Computed properties of Sr3Ga3Ge2SbO14 (P321)

The starting structure is a calculated one from the Materials Cloud three-dimensional crystals database, as copied in the data set Massive Atomic Diversity.

Method
r2SCAN: meta-GGA DFT (our DFT code), gave the structure
G0W0@r2SCAN: many-body GW (VASP), at the r2SCAN geometry
PBEsol: plane-wave DFT (our DFT code), relaxed for itself

Computing times, on virtual CPUs of a shared AMD EPYC server
Method | k-points | One run
r2SCAN (our DFT code) | 3×3×4 | 58 s on 1 CPU
PBEsol (our DFT code) | 3×3×4 | 35 s on 1 CPU
r2SCAN+D3(BJ) (our DFT code) | 3×3×4 | 42 s on 1 CPU
HSE06 (our DFT code) | 2×2×2 | 52 s on 1 CPU
DD-RSH-CAM (VASP) | 2×2×2 | not given
G0W0@r2SCAN (VASP) | 2×2×3 | not given
evGW@r2SCAN (VASP) | 1×1×2 | not given
G0W0+BSE (VASP) | 3×3×4 | not given
One run is the wall time to compute the 23-atom cell from scratch, at fixed geometry with those k-points, plus any analysis of its bands, orbitals and charges, which differs between methods. One run of DD-RSH-CAM (VASP) leaves out the run for its permittivity. The time of a method with +BSE in its name includes its semilocal bands and screening, but not the run whose gap it borrows.

The G0W0@r2SCAN gap is rough, as its basis and k-mesh aren't fully converged. Spin-orbit coupling is left out of the properties listed below, though the crystal holds Sb.

Properties
Method | Band gap (eV) | Formation energy (eV/atom) | Volume per atom (Å³) | Mean static permittivity
r2SCAN | 3.92 | −2.382 | 13.57 | 13.1
G0W0@r2SCAN | 5.61 | n/a | n/a | n/a
PBEsol | 3.18 | −2.230 | 13.49 | 15.7

In r2SCAN the gap is indirect; the valence edge is mainly O p. evGW@r2SCAN tends to overestimate gaps. The self-consistent evGW@r2SCAN in the program VASP gives a band gap of 6.24 eV. The hybrid DD-RSH-CAM in the program VASP disagrees on the band gap, giving 7.13 eV. Excitons were added by the Bethe-Salpeter equation (G0W0+BSE, in VASP), on PBEsol bands moved rigidly to the gap of G0W0@r2SCAN. The equation's k-mesh and limited bands can put its refractive index 5% off, or 10% near the absorption edge. Too narrow a borrowed gap puts the excitons too low by as much, and an index too high. In G0W0+BSE, the mean refractive index at 589 nm is 1.85.

Stability
At 0 K, r2SCAN finds no imaginary vibration at the zone centre.

Structure
data_Sr3Ga3Ge2SbO14
_symmetry_space_group_name_H-M 'P321'
_symmetry_Int_Tables_number 150
_cell_length_a 8.38
_cell_length_b 8.38
_cell_length_c 5.13
_cell_angle_alpha 90
_cell_angle_beta 90
_cell_angle_gamma 120
loop_
_atom_site_label
_atom_site_fract_x
_atom_site_fract_y
_atom_site_fract_z
O1 0.6667 0.3333 0.1941
O2 0.2187 0.0897 0.231
O3 0.3026 0.4626 0.3239
Ga1 0 0.7548 0.5
Ge1 0.3333 0.6667 0.4715
Sr1 0 0.4284 0
Sb1 0 0 0